Relaxed structures: CuSe

The crystal structure of CuSe was changed from P63/mmc to rocksalt or Cmcm. The composition was held, and the atoms and the lattice relaxed within each structure's symmetry.

CuSe (P63/mmc), unstable to distortion according to a learned potential, relaxed in PBE (Quantum ESPRESSO):
{"group": "P6_3/mmc", "cell": {"a": 4.023, "c": 17.513}, "sites": [["Cu", "2d", "1/3", "2/3", 0.75], ["Cu", "4f", "1/3", "2/3", 0.1076], ["Se", "2c", "1/3", "2/3", 0.25], ["Se", "4e", 0, 0, 0.0694]]}

CuSe (Fm-3m), unstable to distortion according to a learned potential, relaxed in r2SCAN (VASP):
{"group": "Fm-3m", "cell": {"a": 5.105}, "sites": [["Cu", "4a", 0, 0, 0], ["Se", "4b", 0, 0, 0.5]]}

CuSe (Fm-3m), unstable to distortion according to a learned potential, relaxed in PBE (Quantum ESPRESSO):
{"group": "Fm-3m", "cell": {"a": 5.136}, "sites": [["Cu", "4a", 0, 0, 0], ["Se", "4b", 0, 0, 0.5]]}

CuSe (Cmcm), relaxed in r2SCAN (VASP):
{"group": "Cmcm", "cell": {"a": 3.925, "b": 7.016, "c": 17.146}, "sites": [["Cu", "4c", 0, 0.419, 0.25], ["Cu", "8f", 0, 0.3469, 0.611], ["Se", "4c", 0, 0.255, 0.75], ["Se", "8f", 0, 0.0144, 0.5699]]}

CuSe (Cmcm), relaxed in PBE (Quantum ESPRESSO):
{"group": "Cmcm", "cell": {"a": 3.947, "b": 7.099, "c": 17.206}, "sites": [["Cu", "4c", 0, 0.4352, 0.25], ["Cu", "8f", 0, 0.3479, 0.612], ["Se", "4c", 0, 0.2397, 0.75], ["Se", "8f", 0, 0.0157, 0.5705]]}
